Relaxed structures: Sc8AlInN10

In Sc8AlInN10, every Al atom was replaced by Ga or Y. Each began in the structure of Sc8AlInN10, and the atoms and the lattice relaxed within its symmetry.

Sc8AlInN10 (P-1), relaxed in MS2 (VASP):
{"group": "P-1", "cell": {"a": 5.479, "b": 6.356, "c": 7.108, "alpha": 102.89, "beta": 97.61, "gamma": 106.84}, "sites": [["Al", "1h", 0.5, 0.5, 0.5], ["In", "1f", 0.5, 0, 0.5], ["N", "2i", 0.0021, 0.7494, 0.0041], ["N", "2i", 0.2008, 0.1637, 0.4022], ["N", "2i", 0.2077, 0.6375, 0.4014], ["N", "2i", 0.3951, 0.0527, 0.809], ["N", "2i", 0.4023, 0.547, 0.79], ["Sc", "2i", 0.0996, 0.2011, 0.6988], ["Sc", "2i", 0.1011, 0.6984, 0.6987], ["Sc", "2i", 0.3006, 0.1023, 0.1031], ["Sc", "2i", 0.3016, 0.5992, 0.1016]]}

Sc8YInN10 (P-1), relaxed in MS2 (VASP):
{"group": "P-1", "cell": {"a": 5.594, "b": 6.445, "c": 7.225, "alpha": 102.88, "beta": 97.37, "gamma": 106.76}, "sites": [["In", "1f", 0.5, 0, 0.5], ["N", "2i", 0.0012, 0.7506, 0.0011], ["N", "2i", 0.1823, 0.1447, 0.3935], ["N", "2i", 0.184, 0.644, 0.3935], ["N", "2i", 0.4, 0.0515, 0.8077], ["N", "2i", 0.4004, 0.5522, 0.8072], ["Sc", "2i", 0.099, 0.199, 0.702], ["Sc", "2i", 0.1021, 0.7018, 0.7028], ["Sc", "2i", 0.2981, 0.0978, 0.0975], ["Sc", "2i", 0.2983, 0.6007, 0.0982], ["Y", "1h", 0.5, 0.5, 0.5]]}
